Relaxed structures: Hf2MoFe3

In Hf2MoFe3, one Mo atom in 4 was replaced by Cr, W or Re. All runs used one cell of 24 atoms, in which the atoms and the lattice relaxed.

Hf2MoFe3 (R-3m), spin-polarized, not the ground state, relaxed in PBEsol:
{"group": "R-3m", "cell": {"a": 5.045, "c": 11.639}, "sites": [["Fe", "9d", 0, 0.5, 0.5], ["Hf", "6c", 0, 0, 0.3741], ["Mo", "3a", 0, 0, 0]]}

Cr substituting for Mo in Hf2MoFe3 (R-3m), 1 in 4, spin-polarized, not the ground state, relaxed in PBEsol:
{"group": "R-3m", "cell": {"a": 10.041, "c": 11.583}, "sites": [["Cr", "3a", 0, 0, 0], ["Fe", "18g", 0, 0.2504, 0.5], ["Fe", "18h", 0.0819, 0.1638, 0.1628], ["Hf", "6c", 0, 0, 0.3729], ["Hf", "18h", 0.0039, 0.5019, 0.6256], ["Mo", "9e", 0, 0.5, 0]]}

W substituting for Mo in Hf2MoFe3 (R-3m), 1 in 4, spin-polarized, not the ground state, relaxed in PBEsol:
{"group": "R-3m", "cell": {"a": 10.097, "c": 11.644}, "sites": [["Fe", "18g", 0, 0.25, 0.5], ["Fe", "18h", 0.0837, 0.1674, 0.1668], ["Hf", "6c", 0, 0, 0.3742], ["Hf", "18h", 0.0001, 0.5, 0.3741], ["Mo", "9e", 0, 0.5, 0], ["W", "3a", 0, 0, 0]]}

W substituting for Mo in Hf2MoFe3 (R-3m), 1 in 4, spin-polarized, not the ground state, relaxed in r2SCAN (doubtful):
{"group": "R-3m", "cell": {"a": 10.097, "c": 12.54}, "sites": [["Fe", "18g", 0, 0.2499, 0.5], ["Fe", "18h", 0.0834, 0.1668, 0.1665], ["Hf", "6c", 0, 0, 0.3746], ["Hf", "18h", 0.0001, 0.5001, 0.3745], ["Mo", "9e", 0, 0.5, 0], ["W", "3a", 0, 0, 0]]}

Re substituting for Mo in Hf2MoFe3 (R-3m), 1 in 4, spin-polarized, not the ground state, relaxed in PBEsol:
{"group": "R-3m", "cell": {"a": 10.059, "c": 11.679}, "sites": [["Fe", "18g", 0, 0.2501, 0.5], ["Fe", "18h", 0.083, 0.1661, 0.167], ["Hf", "6c", 0, 0, 0.3741], ["Hf", "18h", 0.0019, 0.501, 0.6257], ["Mo", "9e", 0, 0.5, 0], ["Re", "3a", 0, 0, 0]]}

Re substituting for Mo in Hf2MoFe3 (R-3m), 1 in 4, spin-polarized, not the ground state, relaxed in r2SCAN (doubtful):
{"group": "R-3m", "cell": {"a": 10.065, "c": 12.576}, "sites": [["Fe", "18g", 0, 0.2501, 0.5], ["Fe", "18h", 0.083, 0.1661, 0.1671], ["Hf", "6c", 0, 0, 0.3746], ["Hf", "18h", 0.0028, 0.5014, 0.6252], ["Mo", "9e", 0, 0.5, 0], ["Re", "3a", 0, 0, 0]]}
